Relaxed structures: In8P7As

A uniaxial stress strained In8P7As along [0001]. Positive strain is tensile. Indices refer to the conventional cell of the ordered crystal (R3). On the cubic axes of the simpler crystal in which P and As aren't told apart, [0001] is of the type <111>. The atoms and the rest of the lattice relaxed, so that the only stress is the imposed one.

In8P7As (R3), relaxed in r2SCAN (VASP):
{"group": "R3", "cell": {"a": 10.266, "c": 12.551}, "sites": [["As", "3a", 0, 0, 0.8627], ["In", "3a", 0, 0, 0.3429], ["In", "3a", 0, 0, 0.6556], ["In", "9b", 0.0403, 0.2704, 0.1132], ["In", "9b", 0.0987, 0.7107, 0.5531], ["P", "3a", 0, 0, 0.1415], ["P", "9b", 0.0206, 0.2597, 0.6186], ["P", "9b", 0.0972, 0.6907, 0.0475]]}

In8P7As (R3), relaxed in PBEsol (GPAW):
{"group": "R3", "cell": {"a": 10.174, "c": 12.431}, "sites": [["As", "3a", 0, 0, 0.8664], ["In", "3a", 0, 0, 0.3419], ["In", "3a", 0, 0, 0.6569], ["In", "9b", 0.0411, 0.2707, 0.1129], ["In", "9b", 0.0992, 0.7125, 0.5532], ["P", "3a", 0, 0, 0.1385], ["P", "9b", 0.0165, 0.2575, 0.6195], ["P", "9b", 0.0958, 0.6876, 0.0465]]}

In8P7As (R3), relaxed in PBE+D4 (VASP):
{"group": "R3", "cell": {"a": 10.215, "c": 12.485}, "sites": [["As", "3a", 0, 0, 0.8657], ["In", "3a", 0, 0, 0.3426], ["In", "3a", 0, 0, 0.656], ["In", "9b", 0.04, 0.2702, 0.1131], ["In", "9b", 0.0985, 0.7116, 0.553], ["P", "3a", 0, 0, 0.1392], ["P", "9b", 0.0172, 0.2579, 0.6193], ["P", "9b", 0.0963, 0.6884, 0.0468]]}

In8P7As (R3), relaxed in PBE+D3 (CP2K):
{"group": "R3", "cell": {"a": 10.31, "c": 12.591}, "sites": [["As", "3a", 0, 0, 0.864], ["In", "3a", 0, 0, 0.3428], ["In", "3a", 0, 0, 0.6553], ["In", "9b", 0.0402, 0.2703, 0.1135], ["In", "9b", 0.0984, 0.7108, 0.553], ["P", "3a", 0, 0, 0.1401], ["P", "9b", 0.0194, 0.259, 0.6189], ["P", "9b", 0.097, 0.6899, 0.0472]]}

In8P7As (R3), -1.2% uniaxial strain along [0001], relaxed in r2SCAN (VASP):
{"group": "R3", "cell": {"a": 10.298, "c": 12.401}, "sites": [["As", "3a", 0, 0, 0.864], ["In", "3a", 0, 0, 0.3437], ["In", "3a", 0, 0, 0.6549], ["In", "9b", 0.0408, 0.2699, 0.1139], ["In", "9b", 0.0997, 0.7113, 0.5523], ["P", "3a", 0, 0, 0.1404], ["P", "9b", 0.0213, 0.2595, 0.6192], ["P", "9b", 0.098, 0.6915, 0.0469]]}

In8P7As (R3), -1.2% uniaxial strain along [0001], relaxed in PBEsol (GPAW):
{"group": "R3", "cell": {"a": 10.208, "c": 12.281}, "sites": [["As", "3a", 0, 0, 0.8675], ["In", "3a", 0, 0, 0.3429], ["In", "3a", 0, 0, 0.6559], ["In", "9b", 0.0415, 0.2701, 0.1137], ["In", "9b", 0.1003, 0.713, 0.5523], ["P", "3a", 0, 0, 0.1374], ["P", "9b", 0.0174, 0.2575, 0.6203], ["P", "9b", 0.0968, 0.6886, 0.0458]]}

In8P7As (R3), -1.2% uniaxial strain along [0001], relaxed in PBE+D3 (CP2K):
{"group": "R3", "cell": {"a": 10.344, "c": 12.439}, "sites": [["As", "3a", 0, 0, 0.8659], ["In", "3a", 0, 0, 0.3432], ["In", "3a", 0, 0, 0.6551], ["In", "9b", 0.0406, 0.2701, 0.1141], ["In", "9b", 0.0992, 0.7114, 0.5523], ["P", "3a", 0, 0, 0.1385], ["P", "9b", 0.0201, 0.2587, 0.6196], ["P", "9b", 0.098, 0.6907, 0.0464]]}

In8P7As (R3), -2.4% uniaxial strain along [0001], relaxed in r2SCAN (VASP):
{"group": "R3", "cell": {"a": 10.332, "c": 12.25}, "sites": [["As", "3a", 0, 0, 0.8651], ["In", "3a", 0, 0, 0.3449], ["In", "3a", 0, 0, 0.6538], ["In", "9b", 0.0409, 0.2693, 0.1148], ["In", "9b", 0.1006, 0.7115, 0.5513], ["P", "3a", 0, 0, 0.1396], ["P", "9b", 0.0222, 0.2595, 0.6199], ["P", "9b", 0.099, 0.6925, 0.0462]]}

In8P7As (R3), -2.4% uniaxial strain along [0001], relaxed in PBEsol (GPAW):
{"group": "R3", "cell": {"a": 10.244, "c": 12.132}, "sites": [["As", "3a", 0, 0, 0.8688], ["In", "3a", 0, 0, 0.3443], ["In", "3a", 0, 0, 0.6548], ["In", "9b", 0.0418, 0.2694, 0.1147], ["In", "9b", 0.1014, 0.7134, 0.5512], ["P", "3a", 0, 0, 0.1366], ["P", "9b", 0.0184, 0.2574, 0.621], ["P", "9b", 0.0979, 0.6899, 0.0449]]}

In8P7As (R3), -2.4% uniaxial strain along [0001], relaxed in PBE+D3 (CP2K):
{"group": "R3", "cell": {"a": 10.379, "c": 12.288}, "sites": [["As", "3a", 0, 0, 0.8678], ["In", "3a", 0, 0, 0.344], ["In", "3a", 0, 0, 0.6548], ["In", "9b", 0.0408, 0.2695, 0.1149], ["In", "9b", 0.1002, 0.712, 0.5513], ["P", "3a", 0, 0, 0.1374], ["P", "9b", 0.0208, 0.2585, 0.6203], ["P", "9b", 0.099, 0.6918, 0.0456]]}

In8P7As (R3), -3.6% uniaxial strain along [0001], relaxed in r2SCAN (VASP):
{"group": "R3", "cell": {"a": 10.367, "c": 12.099}, "sites": [["As", "3a", 0, 0, 0.8661], ["In", "3a", 0, 0, 0.3462], ["In", "3a", 0, 0, 0.6526], ["In", "9b", 0.0412, 0.2686, 0.1158], ["In", "9b", 0.1016, 0.7119, 0.5503], ["P", "3a", 0, 0, 0.1388], ["P", "9b", 0.0231, 0.2595, 0.6206], ["P", "9b", 0.1, 0.6936, 0.0454]]}

In8P7As (R3), -3.6% uniaxial strain along [0001], relaxed in PBEsol (GPAW):
{"group": "R3", "cell": {"a": 10.281, "c": 11.983}, "sites": [["As", "3a", 0, 0, 0.8697], ["In", "3a", 0, 0, 0.3459], ["In", "3a", 0, 0, 0.6533], ["In", "9b", 0.0421, 0.2687, 0.1159], ["In", "9b", 0.1025, 0.7138, 0.55], ["P", "3a", 0, 0, 0.136], ["P", "9b", 0.0196, 0.2575, 0.6219], ["P", "9b", 0.099, 0.6912, 0.0439]]}

In8P7As (R3), -3.6% uniaxial strain along [0001], relaxed in PBE+D4 (VASP):
{"group": "R3", "cell": {"a": 10.322, "c": 12.035}, "sites": [["As", "3a", 0, 0, 0.8693], ["In", "3a", 0, 0, 0.3464], ["In", "3a", 0, 0, 0.6528], ["In", "9b", 0.0412, 0.2683, 0.1161], ["In", "9b", 0.1019, 0.7132, 0.5497], ["P", "3a", 0, 0, 0.1366], ["P", "9b", 0.0201, 0.2578, 0.6218], ["P", "9b", 0.0995, 0.692, 0.044]]}

In8P7As (R3), -3.6% uniaxial strain along [0001], relaxed in PBE+D3 (CP2K):
{"group": "R3", "cell": {"a": 10.415, "c": 12.137}, "sites": [["As", "3a", 0, 0, 0.8695], ["In", "3a", 0, 0, 0.3451], ["In", "3a", 0, 0, 0.6542], ["In", "9b", 0.041, 0.2689, 0.1158], ["In", "9b", 0.1013, 0.7126, 0.55], ["P", "3a", 0, 0, 0.1364], ["P", "9b", 0.0218, 0.2584, 0.6211], ["P", "9b", 0.1001, 0.6931, 0.0447]]}

In8P7As (R3), -3.6% uniaxial strain along [0001], other dimensions held, relaxed in r2SCAN (VASP):
{"group": "R3", "cell": {"a": 10.266, "c": 12.099}, "sites": [["As", "3a", 0, 0, 0.8658], ["In", "3a", 0, 0, 0.3463], ["In", "3a", 0, 0, 0.6525], ["In", "9b", 0.0402, 0.2684, 0.1156], ["In", "9b", 0.1009, 0.7111, 0.5505], ["P", "3a", 0, 0, 0.1391], ["P", "9b", 0.022, 0.2591, 0.6205], ["P", "9b", 0.0993, 0.6927, 0.0455]]}

In8P7As (R3), -3.6% uniaxial strain along [0001], other dimensions held, relaxed in PBEsol (GPAW):
{"group": "R3", "cell": {"a": 10.174, "c": 11.983}, "sites": [["As", "3a", 0, 0, 0.8695], ["In", "3a", 0, 0, 0.3458], ["In", "3a", 0, 0, 0.6536], ["In", "9b", 0.0411, 0.2685, 0.1155], ["In", "9b", 0.1018, 0.7133, 0.5503], ["P", "3a", 0, 0, 0.1362], ["P", "9b", 0.0179, 0.257, 0.6217], ["P", "9b", 0.0981, 0.69, 0.0441]]}

In8P7As (R3), -3.6% uniaxial strain along [0001], other dimensions held, relaxed in PBE+D3 (CP2K):
{"group": "R3", "cell": {"a": 10.31, "c": 12.137}, "sites": [["As", "3a", 0, 0, 0.869], ["In", "3a", 0, 0, 0.3452], ["In", "3a", 0, 0, 0.6541], ["In", "9b", 0.0402, 0.2687, 0.1156], ["In", "9b", 0.1005, 0.7118, 0.5502], ["P", "3a", 0, 0, 0.1367], ["P", "9b", 0.0206, 0.2581, 0.621], ["P", "9b", 0.0993, 0.692, 0.0448]]}
